Relaxed structures: Al3BAs3Sb

A uniaxial stress strained Al3BAs3Sb along [001]. Positive strain is tensile. Indices refer to the conventional cell of the ordered crystal (Amm2). The atoms and the rest of the lattice relaxed, so that the only stress is the imposed one.

Al3BAs3Sb (Amm2), relaxed in HSE06 (VASP):
{"group": "Amm2", "cell": {"a": 3.927, "b": 7.878, "c": 11.255}, "sites": [["Al", "2a", 0, 0, 0.9974], ["Al", "4e", 0.5, 0.237, 0.2552], ["As", "2b", 0.5, 0, 0.1216], ["As", "4d", 0, 0.2254, 0.3852], ["B", "2a", 0, 0, 0.4921], ["Sb", "2b", 0.5, 0, 0.6082]]}

Al3BAs3Sb (Amm2), -1% uniaxial strain along [001], relaxed in HSE06 (VASP):
{"group": "Amm2", "cell": {"a": 3.938, "b": 7.904, "c": 11.143}, "sites": [["Al", "2a", 0, 0, 0.9967], ["Al", "4e", 0.5, 0.2364, 0.2552], ["As", "2b", 0.5, 0, 0.1208], ["As", "4d", 0, 0.2248, 0.3852], ["B", "2a", 0, 0, 0.4927], ["Sb", "2b", 0.5, 0, 0.609]]}

Al3BAs3Sb (Amm2), -1% uniaxial strain along [001], relaxed in PBEsol (VASP):
{"group": "Amm2", "cell": {"a": 3.941, "b": 7.914, "c": 11.143}, "sites": [["Al", "2a", 0, 0, 0.9954], ["Al", "4e", 0.5, 0.2359, 0.2553], ["As", "2b", 0.5, 0, 0.1199], ["As", "4d", 0, 0.2236, 0.3857], ["B", "2a", 0, 0, 0.4934], ["Sb", "2b", 0.5, 0, 0.6094]]}

Al3BAs3Sb (Amm2), -1% uniaxial strain along [001], relaxed in r2SCAN (VASP):
{"group": "Amm2", "cell": {"a": 3.948, "b": 7.921, "c": 11.154}, "sites": [["Al", "2a", 0, 0, 0.9968], ["Al", "4e", 0.5, 0.2359, 0.2553], ["As", "2b", 0.5, 0, 0.1207], ["As", "4d", 0, 0.2255, 0.3849], ["B", "2a", 0, 0, 0.4924], ["Sb", "2b", 0.5, 0, 0.6098]]}

Al3BAs3Sb (Amm2), -2% uniaxial strain along [001], relaxed in HSE06 (VASP):
{"group": "Amm2", "cell": {"a": 3.95, "b": 7.93, "c": 11.03}, "sites": [["Al", "2a", 0, 0, 0.9958], ["Al", "4e", 0.5, 0.2357, 0.2553], ["As", "2b", 0.5, 0, 0.1199], ["As", "4d", 0, 0.2241, 0.3853], ["B", "2a", 0, 0, 0.4933], ["Sb", "2b", 0.5, 0, 0.6099]]}

Al3BAs3Sb (Amm2), -2% uniaxial strain along [001], relaxed in PBEsol (VASP):
{"group": "Amm2", "cell": {"a": 3.954, "b": 7.942, "c": 11.03}, "sites": [["Al", "2a", 0, 0, 0.9945], ["Al", "4e", 0.5, 0.2352, 0.2553], ["As", "2b", 0.5, 0, 0.119], ["As", "4d", 0, 0.2229, 0.3857], ["B", "2a", 0, 0, 0.494], ["Sb", "2b", 0.5, 0, 0.6103]]}

Al3BAs3Sb (Amm2), -2% uniaxial strain along [001], relaxed in r2SCAN (VASP):
{"group": "Amm2", "cell": {"a": 3.96, "b": 7.948, "c": 11.041}, "sites": [["Al", "2a", 0, 0, 0.9959], ["Al", "4e", 0.5, 0.2351, 0.2553], ["As", "2b", 0.5, 0, 0.1197], ["As", "4d", 0, 0.2247, 0.3849], ["B", "2a", 0, 0, 0.4932], ["Sb", "2b", 0.5, 0, 0.6108]]}

Al3BAs3Sb (Amm2), -3% uniaxial strain along [001], relaxed in HSE06 (VASP):
{"group": "Amm2", "cell": {"a": 3.963, "b": 7.957, "c": 10.918}, "sites": [["Al", "2a", 0, 0, 0.995], ["Al", "4e", 0.5, 0.2351, 0.2553], ["As", "2b", 0.5, 0, 0.1191], ["As", "4d", 0, 0.2235, 0.3853], ["B", "2a", 0, 0, 0.4939], ["Sb", "2b", 0.5, 0, 0.6107]]}

Al3BAs3Sb (Amm2), -3% uniaxial strain along [001], relaxed in PBEsol (VASP):
{"group": "Amm2", "cell": {"a": 3.966, "b": 7.97, "c": 10.918}, "sites": [["Al", "2a", 0, 0, 0.9933], ["Al", "4e", 0.5, 0.2342, 0.2554], ["As", "2b", 0.5, 0, 0.1178], ["As", "4d", 0, 0.222, 0.3858], ["B", "2a", 0, 0, 0.4949], ["Sb", "2b", 0.5, 0, 0.6115]]}

Al3BAs3Sb (Amm2), -3% uniaxial strain along [001], relaxed in r2SCAN (VASP):
{"group": "Amm2", "cell": {"a": 3.972, "b": 7.975, "c": 10.928}, "sites": [["Al", "2a", 0, 0, 0.9951], ["Al", "4e", 0.5, 0.2346, 0.2554], ["As", "2b", 0.5, 0, 0.1189], ["As", "4d", 0, 0.2241, 0.3849], ["B", "2a", 0, 0, 0.4937], ["Sb", "2b", 0.5, 0, 0.6116]]}

Al3BAs3Sb (Amm2), -3% uniaxial strain along [001], other dimensions held, relaxed in HSE06 (VASP):
{"group": "Amm2", "cell": {"a": 3.927, "b": 7.879, "c": 10.918}, "sites": [["Al", "2a", 0, 0, 0.9947], ["Al", "4e", 0.5, 0.2353, 0.2554], ["As", "2b", 0.5, 0, 0.1191], ["As", "4d", 0, 0.2236, 0.3854], ["B", "2a", 0, 0, 0.4941], ["Sb", "2b", 0.5, 0, 0.6106]]}

Al3BAs3Sb (Amm2), -3% uniaxial strain along [001], other dimensions held, relaxed in PBEsol (VASP):
{"group": "Amm2", "cell": {"a": 3.929, "b": 7.887, "c": 10.918}, "sites": [["Al", "2a", 0, 0, 0.9929], ["Al", "4e", 0.5, 0.2343, 0.2555], ["As", "2b", 0.5, 0, 0.1176], ["As", "4d", 0, 0.222, 0.3859], ["B", "2a", 0, 0, 0.4953], ["Sb", "2b", 0.5, 0, 0.6115]]}

Al3BAs3Sb (Amm2), -3% uniaxial strain along [001], other dimensions held, relaxed in r2SCAN (VASP):
{"group": "Amm2", "cell": {"a": 3.937, "b": 7.896, "c": 10.928}, "sites": [["Al", "2a", 0, 0, 0.9948], ["Al", "4e", 0.5, 0.2347, 0.2554], ["As", "2b", 0.5, 0, 0.1189], ["As", "4d", 0, 0.2242, 0.385], ["B", "2a", 0, 0, 0.4939], ["Sb", "2b", 0.5, 0, 0.6114]]}
